Relaxed structures: Ca3Pd2In3Ge

Films of Ca3Pd2In3Ge with (10-10) faces were cut to different thicknesses. Each has the bulk's composition, and bare surfaces. Indices refer to the conventional cell of the ordered crystal (P-62m). The in-plane lattice was held at the bulk's, and all atoms relaxed.

Ca3Pd2In3Ge (P-62m), relaxed in PBEsol:
{"group": "P-62m", "cell": {"a": 7.574, "c": 4.07}, "sites": [["Ca", "3g", 0, 0.5958, 0.5], ["Ge", "1b", 0, 0, 0.5], ["In", "3f", 0, 0.2672, 0], ["Pd", "2c", "1/3", "2/3", 0]]}

Ca3Pd2In3Ge (P-62m), relaxed in r2SCAN+D3(BJ)-ATM:
{"group": "P-62m", "cell": {"a": 7.612, "c": 4.079}, "sites": [["Ca", "3f", 0, 0.596, 0], ["Ge", "1a", 0, 0, 0], ["In", "3g", 0, 0.2664, 0.5], ["Pd", "2d", "1/3", "2/3", 0.5]]}

The (10-10) surface of Ca3Pd2In3Ge (P-62m), 6.6 Å film, relaxed in r2SCAN:
9
Lattice="7.644 0 0 0 4.1078 0 0 0 18.3025" pbc="T T F"
Ca 5.511 0 6.587
Pd 7.616 2.054 7.212
In 2.769 2.054 7.285
Ca 0.748 0 9.151
Ge 3.775 0 9.151
In 5.727 2.054 9.151
In 2.769 2.054 11.018
Pd 7.616 2.054 11.09
Ca 5.511 0 11.715

The (10-10) surface of Ca3Pd2In3Ge (P-62m), 6.6 Å film, relaxed in PBEsol:
9
Lattice="7.5737 0 0 0 4.0703 0 0 0 18.3025" pbc="T T F"
Ca 5.482 0 6.611
Pd 7.547 2.035 7.216
In 2.728 2.035 7.327
Ca 0.728 0 9.151
Ge 3.737 0 9.151
In 5.677 2.035 9.151
In 2.728 2.035 10.975
Pd 7.547 2.035 11.087
Ca 5.482 0 11.691

The (10-10) surface of Ca3Pd2In3Ge (P-62m), 6.6 Å film, relaxed in r2SCAN+D3(BJ)-ATM:
9
Lattice="7.6117 0 0 0 4.0795 0 0 0 18.3025" pbc="T T F"
Ca 5.484 0 6.582
Pd 7.587 2.04 7.211
In 2.763 2.04 7.27
Ca 0.744 0 9.151
Ge 3.753 0 9.151
In 5.699 2.04 9.151
In 2.763 2.04 11.033
Pd 7.587 2.04 11.091
Ca 5.484 0 11.72

The (10-10) surface of Ca3Pd2In3Ge (P-62m), 13.1 Å film, relaxed in r2SCAN:
18
Lattice="7.644 0 0 0 4.1078 0 0 0 24.8615" pbc="T T F"
Ca 5.541 0 6.592
In 2.773 2.054 7.109
Pd 7.624 2.054 7.242
Ge 3.779 0 9.084
Ca 0.732 0 9.166
In 5.774 2.054 9.227
In 2.809 2.054 10.857
Pd 0.005 2.054 11.343
Ca 5.361 0 11.813
Ca 1.539 0 13.049
Pd 3.827 2.054 13.518
In 6.631 2.054 14.004
In 1.952 2.054 15.635
Ca 4.554 0 15.696
Ge 7.601 0 15.777
Pd 3.802 2.054 17.619
In 6.595 2.054 17.753
Ca 1.719 0 18.269

The (10-10) surface of Ca3Pd2In3Ge (P-62m), 13.1 Å film, relaxed in PBEsol:
18
Lattice="7.5737 0 0 0 4.0703 0 0 0 24.8615" pbc="T T F"
Ca 5.511 0 6.641
In 2.746 2.035 7.167
Pd 7.56 2.035 7.277
Ge 3.741 0 9.107
Ca 0.716 0 9.201
In 5.722 2.035 9.254
In 2.776 2.035 10.874
Pd 0 2.035 11.355
Ca 5.31 0 11.818
Ca 1.523 0 13.044
Pd 3.787 2.035 13.506
In 6.563 2.035 13.987
In 1.935 2.035 15.608
Ca 4.503 0 15.66
Ge 7.528 0 15.755
Pd 3.773 2.035 17.584
In 6.533 2.035 17.694
Ca 1.724 0 18.221

The (10-10) surface of Ca3Pd2In3Ge (P-62m), 13.1 Å film, relaxed in r2SCAN+D3(BJ)-ATM:
18
Lattice="7.6117 0 0 0 4.0795 0 0 0 24.8615" pbc="T T F"
Ca 5.518 0 6.6
In 2.764 2.04 7.118
Pd 7.594 2.04 7.253
Ge 3.761 0 9.092
Ca 0.727 0 9.179
In 5.748 2.04 9.237
In 2.799 2.04 10.86
Pd 0.004 2.04 11.348
Ca 5.338 0 11.816
Ca 1.532 0 13.046
Pd 3.809 2.04 13.513
In 6.605 2.04 14.001
In 1.942 2.04 15.624
Ca 4.533 0 15.682
Ge 7.567 0 15.769
Pd 3.788 2.04 17.608
In 6.57 2.04 17.743
Ca 1.712 0 18.261

The (10-10) surface of Ca3Pd2In3Ge (P-62m), 19.7 Å film, relaxed in r2SCAN:
27
Lattice="7.644 0 0 0 4.1078 0 0 0 31.4205" pbc="T T F"
Ca 5.551 0 6.568
In 2.782 2.054 7.088
Pd 7.633 2.054 7.218
Ca 0.738 0 9.141
Ge 3.783 0 9.058
In 5.782 2.054 9.198
In 2.809 2.054 10.828
Pd 0.008 2.054 11.316
Ca 5.345 0 11.783
Ca 1.554 0 13.04
Pd 3.809 2.054 13.5
In 6.618 2.054 13.944
Ca 4.541 0 15.71
Ge 7.629 0 15.71
In 2.02 2.054 15.71
In 6.618 2.054 17.476
Pd 3.809 2.054 17.92
Ca 1.554 0 18.381
Ca 5.345 0 19.638
Pd 0.008 2.054 20.105
In 2.809 2.054 20.593
In 5.782 2.054 22.222
Ca 0.738 0 22.28
Ge 3.783 0 22.363
Pd 7.633 2.054 24.203
In 2.782 2.054 24.332
Ca 5.551 0 24.852

The (10-10) surface of Ca3Pd2In3Ge (P-62m), 19.7 Å film, relaxed in PBEsol:
27
Lattice="7.5737 0 0 0 4.0703 0 0 0 31.4205" pbc="T T F"
Ca 5.523 0 6.646
In 2.758 2.035 7.171
Pd 7.571 2.035 7.282
Ge 3.748 0 9.108
Ca 0.725 0 9.206
In 5.733 2.035 9.256
In 2.781 2.035 10.875
Pd 0.007 2.035 11.357
Ca 5.295 0 11.819
Ca 1.537 0 13.063
Pd 3.769 2.035 13.521
In 6.549 2.035 13.959
Ca 4.49 0 15.71
Ge 7.554 0 15.71
In 1.999 2.035 15.71
In 6.549 2.035 17.461
Pd 3.769 2.035 17.9
Ca 1.537 0 18.358
Ca 5.295 0 19.601
Pd 0.007 2.035 20.064
In 2.781 2.035 20.545
Ca 0.725 0 22.215
In 5.733 2.035 22.164
Ge 3.748 0 22.312
Pd 7.571 2.035 24.139
In 2.758 2.035 24.25
Ca 5.523 0 24.774

The (10-10) surface of Ca3Pd2In3Ge (P-62m), 19.7 Å film, relaxed in r2SCAN+D3(BJ)-ATM:
27
Lattice="7.6117 0 0 0 4.0795 0 0 0 31.4205" pbc="T T F"
Ca 5.526 0 6.59
In 2.774 2.04 7.112
Pd 7.603 2.04 7.243
Ge 3.765 0 9.08
Ca 0.733 0 9.168
In 5.754 2.04 9.223
In 2.799 2.04 10.845
Pd 0.007 2.04 11.334
Ca 5.322 0 11.8
Ca 1.548 0 13.049
Pd 3.793 2.04 13.509
In 6.591 2.04 13.954
Ca 4.522 0 15.71
Ge 7.6 0 15.71
In 2.011 2.04 15.71
In 6.591 2.04 17.466
Pd 3.793 2.04 17.911
Ca 1.548 0 18.372
Ca 5.322 0 19.621
Pd 0.007 2.04 20.087
In 2.799 2.04 20.575
In 5.754 2.04 22.198
Ca 0.733 0 22.252
Ge 3.765 0 22.341
Pd 7.603 2.04 24.178
In 2.774 2.04 24.309
Ca 5.526 0 24.83
